Relaxed structures: ZrTiN2

In ZrTiN2, every Ti atom was replaced by Si, V, Nb or Hf. Each began in the structure of ZrTiN2, and the atoms and the lattice relaxed within its symmetry.

ZrSiN2 (P4/mmm), unstable to distortion according to a learned potential, relaxed in PBE (VASP):
{"group": "P4/mmm", "cell": {"a": 3.178, "c": 4.545}, "sites": [["N", "1b", 0, 0, 0.5], ["N", "1c", 0.5, 0.5, 0], ["Si", "1d", 0.5, 0.5, 0.5], ["Zr", "1a", 0, 0, 0]]}

ZrVN2 (P4/mmm), held on the lattice of ZrTiN2, spin-polarized, relaxed in PBE (VASP):
{"group": "P4/mmm", "cell": {"a": 3.152, "c": 4.436}, "sites": [["N", "1b", 0, 0, 0.5], ["N", "1c", 0.5, 0.5, 0], ["V", "1d", 0.5, 0.5, 0.5], ["Zr", "1a", 0, 0, 0]]}
